Relaxed structures: BaBi3

In BaBi3, every Ba atom was replaced by Sr or La. Each began in the structure of BaBi3, and the atoms and the lattice relaxed within its symmetry.

BaBi3 (Pm-3m), relaxed in r2SCAN (GPAW):
{"group": "Pm-3m", "cell": {"a": 5.158}, "sites": [["Ba", "1a", 0, 0, 0], ["Bi", "3c", 0, 0.5, 0.5]]}

BaBi3 (Pm-3m), relaxed in optB88-vdW (CP2K):
{"group": "Pm-3m", "cell": {"a": 5.224}, "sites": [["Ba", "1a", 0, 0, 0], ["Bi", "3c", 0, 0.5, 0.5]]}

SrBi3 (Pm-3m), relaxed in optB88-vdW (CP2K):
{"group": "Pm-3m", "cell": {"a": 5.127}, "sites": [["Bi", "3c", 0, 0.5, 0.5], ["Sr", "1a", 0, 0, 0]]}

LaBi3 (Pm-3m), relaxed in PBEsol (VASP):
{"group": "Pm-3m", "cell": {"a": 4.938}, "sites": [["Bi", "3c", 0, 0.5, 0.5], ["La", "1a", 0, 0, 0]]}

LaBi3 (Pm-3m), relaxed in LDA (GPAW):
{"group": "Pm-3m", "cell": {"a": 4.895}, "sites": [["Bi", "3c", 0, 0.5, 0.5], ["La", "1a", 0, 0, 0]]}
